Computed properties of Pd7Tl (Fm-3m)

Pd7Tl was derived from Pd7Al (Fm-3m) by replacing Al by Tl.

The geometry is from r2SCAN (our DFT code, 500 eV cutoff) under symmetry constraints. Values from the hybrid HSE06 (our DFT code), PBEsol (our DFT code) and the machine-learned potential PET-MAD-S 1.6 follow a separate relaxation.

Computing times, on virtual CPUs of a shared AMD EPYC server
Method | k-points | One run
r2SCAN (our DFT code) | 9×9×9 | 46 s on 1 CPU
r2SCAN (VASP) | 9×9×9 | not given
PBEsol (our DFT code) | 9×9×9 | 32 s on 1 CPU
r2SCAN+D3(BJ) (our DFT code) | 9×9×9 | 25 s on 1 CPU
OFR2 (VASP) | 9×9×9 | not given
HSE06 (our DFT code) | 7×7×7 | 62 s on 8 CPUs
PET-MAD-S 1.6 | n/a | under 1 s on 1 CPU
One run is the wall time to compute the 8-atom cell from scratch, at fixed geometry with those k-points, plus any analysis of its bands, orbitals and charges, which differs between methods.

HSE06 tends to make a metal's bands too wide and its moments too large, so a GGA is often nearer to measurement. The density of states is a broadened average over interpolated bands, and can be 20% or more from the value at the Fermi level itself.

The crystal is cubic (Fm-3m). Its primitive cell in JSON:
{"lattice_angstrom": [[0.0, 3.9753, 3.9753], [3.9753, 0.0, 3.9753], [3.9753, 3.9753, 0.0]], "species": ["Tl", "Pd", "Pd", "Pd", "Pd", "Pd", "Pd", "Pd"], "fractional": [[0.5, 0.5, 0.5], [0.0, 0.0, 0.0], [0.5, 0.0, 0.0], [0.5, 0.0, 0.5], [0.0, 0.5, 0.5], [0.0, 0.5, 0.0], [0.5, 0.5, 0.0], [0.0, 0.0, 0.5]]}

At 0 K, PBEsol finds no imaginary vibration at the zone centre.

Property | r2SCAN | HSE06 | PBEsol | PET-MAD-S 1.6
Formation energy (eV/atom) | −0.114 | −0.196 | −0.100 | −0.102
Volume per atom (Å³) | 15.71 | 15.67 | 15.30 | 15.70
Bulk modulus (GPa) | n/a | n/a | 184 | 152
Density of states at E_F (states/eV per atom) | 1.35 | 1.01 | 1.41 | n/a
Shear modulus (GPa) | n/a | n/a | 49 | 34
Debye temperature from elasticity (K) | n/a | n/a | 264 | 222
Highest phonon at Γ (cm⁻¹) | n/a | 206 | 218 | 206

It has no band gap in r2SCAN, and the states at the Fermi level are mainly Pd d. It has none in HSE06 either.